Relaxed structures: Cu2CdGeS3Se

In Cu2CdGeS3Se, every Cu atom was replaced by Li, Ag or Au. Each began in the structure of Cu2CdGeS3Se, and the atoms and the lattice relaxed within its symmetry.

Cu2CdGeS3Se (Cm), relaxed in HSE06:
{"group": "Cm", "cell": {"a": 7.913, "b": 7.884, "c": 6.629, "beta": 126.11}, "sites": [["Cd", "2a", 0.0071, 0.5, 0.5196], ["Cu", "4b", 0.4992, 0.264, 0.9996], ["Ge", "2a", 0.0145, 0, 0.5159], ["S", "2a", 0.109, 0, 0.2564], ["S", "4b", 0.1395, 0.2247, 0.7745], ["Se", "2a", 0.1451, 0.5, 0.2417]]}

Cu2CdGeS3Se (Cm), relaxed in PBEsol:
{"group": "Cm", "cell": {"a": 7.802, "b": 7.794, "c": 6.545, "beta": 126.05}, "sites": [["Cd", "2a", 0.0081, 0.5, 0.5212], ["Cu", "4b", 0.4983, 0.2648, 0.9987], ["Ge", "2a", 0.015, 0, 0.5158], ["S", "2a", 0.1081, 0, 0.2468], ["S", "4b", 0.1438, 0.2281, 0.7839], ["Se", "2a", 0.1377, 0.5, 0.2328]]}

Cu2CdGeS3Se (Cm), relaxed in HSEsol:
{"group": "Cm", "cell": {"a": 7.818, "b": 7.791, "c": 6.545, "beta": 126.15}, "sites": [["Cd", "2a", 0.0075, 0.5, 0.5203], ["Cu", "4b", 0.499, 0.264, 0.9994], ["Ge", "2a", 0.0145, 0, 0.5156], ["S", "2a", 0.1089, 0, 0.254], ["S", "4b", 0.1405, 0.2256, 0.7769], ["Se", "2a", 0.1431, 0.5, 0.2394]]}

Li2CdGeS3Se (Cm), relaxed in PBEsol:
{"group": "Cm", "cell": {"a": 7.904, "b": 7.817, "c": 6.797, "beta": 125.01}, "sites": [["Cd", "2a", 0.0073, 0.5, 0.5172], ["Ge", "2a", 0.0138, 0, 0.5152], ["Li", "4b", 0.4996, 0.264, 0.0011], ["S", "2a", 0.1169, 0, 0.2713], ["S", "4b", 0.1328, 0.2251, 0.763], ["Se", "2a", 0.1502, 0.5, 0.2498]]}

Li2CdGeS3Se (Cm), relaxed in r2SCAN:
{"group": "Cm", "cell": {"a": 7.965, "b": 7.888, "c": 6.831, "beta": 125.11}, "sites": [["Cd", "2a", 0.0062, 0.5, 0.5166], ["Ge", "2a", 0.014, 0, 0.5155], ["Li", "4b", 0.0004, 0.2372, 0.0017], ["S", "2a", 0.1147, 0, 0.2718], ["S", "4b", 0.1322, 0.2232, 0.7609], ["Se", "2a", 0.1531, 0.5, 0.2527]]}

Li2CdGeS3Se (Cm), relaxed in HSEsol:
{"group": "Cm", "cell": {"a": 7.88, "b": 7.796, "c": 6.78, "beta": 124.99}, "sites": [["Cd", "2a", 0.0064, 0.5, 0.5167], ["Ge", "2a", 0.0139, 0, 0.5154], ["Li", "4b", 0.0001, 0.2368, 0.0014], ["S", "2a", 0.1159, 0, 0.2723], ["S", "4b", 0.132, 0.2241, 0.7609], ["Se", "2a", 0.1525, 0.5, 0.2527]]}

Ag2CdGeS3Se (Cm), relaxed in HSE06:
{"group": "Cm", "cell": {"a": 8.098, "b": 7.987, "c": 7.17, "beta": 123.95}, "sites": [["Ag", "4b", 0.0011, 0.2338, 0.9992], ["Cd", "2a", 0.4922, 0, 0.4841], ["Ge", "2a", 0.4859, 0.5, 0.4843], ["S", "2a", 0.3742, 0.5, 0.7071], ["S", "4b", 0.3776, 0.2761, 0.2579], ["Se", "2a", 0.3375, 0, 0.7286]]}

Ag2CdGeS3Se (Cm), relaxed in PBEsol:
{"group": "Cm", "cell": {"a": 8.046, "b": 7.918, "c": 7.022, "beta": 124.49}, "sites": [["Ag", "4b", 0.0048, 0.23, 0.0011], ["Cd", "2a", 0.4878, 0, 0.4832], ["Ge", "2a", 0.4854, 0.5, 0.4843], ["S", "2a", 0.3717, 0.5, 0.7118], ["S", "4b", 0.3745, 0.2733, 0.2486], ["Se", "2a", 0.3435, 0, 0.7396]]}

Ag2CdGeS3Se (Cm), relaxed in HSEsol:
{"group": "Cm", "cell": {"a": 8.01, "b": 7.895, "c": 7.055, "beta": 124.17}, "sites": [["Ag", "4b", 0.0021, 0.2326, 0.9997], ["Cd", "2a", 0.4909, 0, 0.4837], ["Ge", "2a", 0.4859, 0.5, 0.4844], ["S", "2a", 0.3735, 0.5, 0.7092], ["S", "4b", 0.3764, 0.275, 0.2546], ["Se", "2a", 0.3397, 0, 0.7323]]}

Au2CdGeS3Se (Cm), relaxed in PBEsol:
{"group": "Cm", "cell": {"a": 8.167, "b": 7.983, "c": 6.818, "beta": 125.91}, "sites": [["Au", "4b", 0.0499, 0.199, 0.9992], ["Cd", "2a", 0.4229, 0, 0.4624], ["Ge", "2a", 0.4765, 0.5, 0.495], ["S", "2a", 0.3313, 0.5, 0.6943], ["S", "4b", 0.3906, 0.2752, 0.2476], ["Se", "2a", 0.3354, 0, 0.7729]]}

Au2CdGeS3Se (Cm), relaxed in r2SCAN:
{"group": "Cm", "cell": {"a": 8.22, "b": 7.964, "c": 7.097, "beta": 124.82}, "sites": [["Au", "4b", 0.0802, 0.1941, 0.017], ["Cd", "2a", 0.4453, 0.5, 0.5194], ["Ge", "2a", 0.4761, 0, 0.5109], ["S", "2a", 0.1379, 0, 0.3038], ["S", "4b", 0.1244, 0.2734, 0.7351], ["Se", "2a", 0.0603, 0.5, 0.2434]]}

Au2CdGeS3Se (Cm), relaxed in HSEsol:
{"group": "Cm", "cell": {"a": 8.107, "b": 7.901, "c": 6.852, "beta": 124.78}, "sites": [["Au", "4b", 0.4529, 0.2964, 0.004], ["Cd", "2a", 0.0564, 0.5, 0.5207], ["Ge", "2a", 0.0267, 0, 0.5118], ["S", "2a", 0.161, 0, 0.3022], ["S", "4b", 0.1137, 0.2256, 0.7489], ["Se", "2a", 0.1758, 0.5, 0.2411]]}
